Relaxed structures: Mo2Ir3Co3

In Mo2Ir3Co3, a fraction x of the Mo atoms was replaced by Nb. Every composition used one cell of 16 atoms with 4 of these sites, and the atoms and the lattice relaxed.

Mo2Ir3Co3 (Amm2), spin-polarized, relaxed in r2SCAN (VASP):
{"group": "Amm2", "cell": {"a": 4.255, "b": 5.373, "c": 9.308}, "sites": [["Co", "2a", 0, 0, 0.4988], ["Co", "4d", 0, 0.2482, 0.2506], ["Ir", "2b", 0.5, 0, 0.8305], ["Ir", "4e", 0.5, 0.2458, 0.5848], ["Mo", "2a", 0, 0, 0.0001], ["Mo", "2b", 0.5, 0, 0.3333]]}

Mo2Ir3Co3 (Amm2), spin-polarized, relaxed in PBEsol (VASP):
{"group": "Amm2", "cell": {"a": 4.171, "b": 5.344, "c": 9.256}, "sites": [["Co", "2a", 0, 0, 0.4974], ["Co", "4d", 0, 0.246, 0.2513], ["Ir", "2b", 0.5, 0, 0.829], ["Ir", "4e", 0.5, 0.2435, 0.5855], ["Mo", "2a", 0, 0, 0], ["Mo", "2b", 0.5, 0, 0.3333]]}

NbMo3Ir6Co6 (Imm2), spin-polarized, relaxed in PBEsol (VASP):
{"group": "Imm2", "cell": {"a": 5.354, "b": 8.379, "c": 9.274}, "sites": [["Co", "2a", 0, 0, 0.5034], ["Co", "2b", 0, 0.5, 0.5018], ["Co", "4c", 0.2447, 0.5, 0.7498], ["Co", "4c", 0.2476, 0, 0.7475], ["Ir", "4d", 0, 0.2518, 0.172], ["Ir", "8e", 0.2421, 0.2477, 0.414], ["Mo", "2b", 0, 0.5, 0.0003], ["Mo", "4d", 0, 0.2507, 0.6666], ["Nb", "2a", 0, 0, 0.9998]]}

NbMoIr3Co3 (Amm2), spin-polarized, relaxed in r2SCAN (VASP):
{"group": "Amm2", "cell": {"a": 4.306, "b": 5.395, "c": 9.343}, "sites": [["Co", "2a", 0, 0, 0.5014], ["Co", "4d", 0, 0.2479, 0.7493], ["Ir", "2b", 0.5, 0, 0.1716], ["Ir", "4e", 0.5, 0.2426, 0.4142], ["Mo", "2b", 0.5, 0, 0.6667], ["Nb", "2a", 0, 0, 0]]}

NbMoIr3Co3 (Amm2), spin-polarized, relaxed in PBEsol (VASP):
{"group": "Amm2", "cell": {"a": 4.206, "b": 5.363, "c": 9.289}, "sites": [["Co", "2a", 0, 0, 0.5028], ["Co", "4d", 0, 0.2459, 0.7486], ["Ir", "2b", 0.5, 0, 0.173], ["Ir", "4e", 0.5, 0.2405, 0.4135], ["Mo", "2b", 0.5, 0, 0.6667], ["Nb", "2a", 0, 0, 0]]}

Nb3MoIr6Co6 (Imm2), spin-polarized, relaxed in PBEsol (VASP):
{"group": "Imm2", "cell": {"a": 5.373, "b": 8.448, "c": 9.308}, "sites": [["Co", "4d", 0, 0.249, 0.4997], ["Co", "8e", 0.2496, 0.252, 0.2501], ["Ir", "2a", 0, 0, 0.173], ["Ir", "2b", 0, 0.5, 0.1724], ["Ir", "4c", 0.2399, 0, 0.415], ["Ir", "4c", 0.2418, 0.5, 0.4123], ["Mo", "2a", 0, 0, 0.6664], ["Nb", "2b", 0, 0.5, 0.667], ["Nb", "4d", 0, 0.2495, 0]]}

Nb2Ir3Co3 (Amm2), spin-polarized, relaxed in r2SCAN (VASP):
{"group": "Amm2", "cell": {"a": 4.316, "b": 5.431, "c": 9.408}, "sites": [["Co", "2a", 0, 0, 0.5042], ["Co", "4d", 0, 0.2437, 0.7479], ["Ir", "2b", 0.5, 0, 0.8284], ["Ir", "4e", 0.5, 0.2426, 0.5858], ["Nb", "2a", 0, 0, 0], ["Nb", "2b", 0.5, 0, 0.3333]]}

Nb2Ir3Co3 (Amm2), spin-polarized, relaxed in PBEsol (VASP):
{"group": "Amm2", "cell": {"a": 4.244, "b": 5.384, "c": 9.324}, "sites": [["Co", "2a", 0, 0, 0.4965], ["Co", "4d", 0, 0.2446, 0.2518], ["Ir", "2b", 0.5, 0, 0.1724], ["Ir", "4e", 0.5, 0.2413, 0.4138], ["Nb", "2a", 0, 0, 0], ["Nb", "2b", 0.5, 0, 0.6667]]}
